Orthorhombic Mn2Pd3Si2 from first principles

The starting structure is that of Sc2Pt3Si2 (Pbam), with Sc replaced by Mn, and Pt replaced by Pd.

VASP relaxed the atoms and the lattice in PBE, with PBE PAW potentials (Si, Mn_pv, Pd), a 520 eV cutoff, Gaussian smearing of 0.1 eV and 4×3×7 k-points along the computed cell's own vectors. The spins are collinear and spin–orbit coupling is left out, so no moment has an orbital part. An atom's moment is the part within a sphere round it, so the atoms' moments needn't add up to the cell's. In a test, such moments on V to Ni lay typically 0.2 to 0.4 μB from measured ordered moments. In a test, a search of spin orders like the one below ended with antiparallel spins for three in four known antiferromagnets, and with parallel ones for seven in eight ferromagnets.

Computing times, on virtual CPUs of a shared server
Method | k-points | Work | Runs | Total CPU time
PBE (VASP) | 4×3×7 | 1 cell of 14 atoms, relaxed | 7 | 4.9 h
A total includes any relaxation, mostly from another method's geometry, and further runs for band edges, spin states, other properties or references, whose cells and meshes can differ.

The PBE formation energy is against the pure elements, each relaxed by the same method, and has no fitted corrections. In a test on known compounds, such values lay typically 0.05 eV per atom from measured enthalpies, and over 0.18 in one case of ten. It doesn't show whether the crystal is stable against other compounds.

The crystal is orthorhombic (Pbam). Its 14-atom cell in fractional coordinates:
a, b, c = 6.19, 8.712, 3.853 Å; α, β, γ = 90°, 90°, 90°
Si 0.5816 0.3379 0.5
Si 0.4184 0.6621 0.5
Si 0.0816 0.1621 0.5
Si 0.9184 0.8379 0.5
Mn 0.8877 0.3253 0
Mn 0.1123 0.6747 0
Mn 0.3877 0.1747 0
Mn 0.6123 0.8253 0
Pd 0.6905 0.0804 0.5
Pd 0.3095 0.9196 0.5
Pd 0.1905 0.4196 0.5
Pd 0.8095 0.5804 0.5
Pd 0.5 0.5 0
Pd 0 0 0

Spin moments in μB, in the same order of atoms:
PBE: −0.07 −0.07 −0.07 −0.07 3.68 3.68 3.68 3.68 0.07 0.07 0.07 0.07 0.06 0.06

Property | Method and value
Net spin moment of the 14-atom cell | PBE gives 15.19 μB
Formation energy | PBE gives −0.344 eV/atom
Volume | PBE gives 14.84 Å³ per atom

In PBE the state given has parallel spins, and no gap or one of under 0.1 eV. Its spins started with sizes of 4 μB on Mn. The crystal was first relaxed from a start with parallel spins, and two other patterns of signs were then tried at that geometry. The first state is the one given. The nearest other had antiparallel spins that cancel, and lay 33 meV per atom of Mn above it. An order that wasn't tried may lie lower. The relaxation kept the symmetry of the atoms and their starting spins. Any distortions of under 0.02 Å were then averaged out.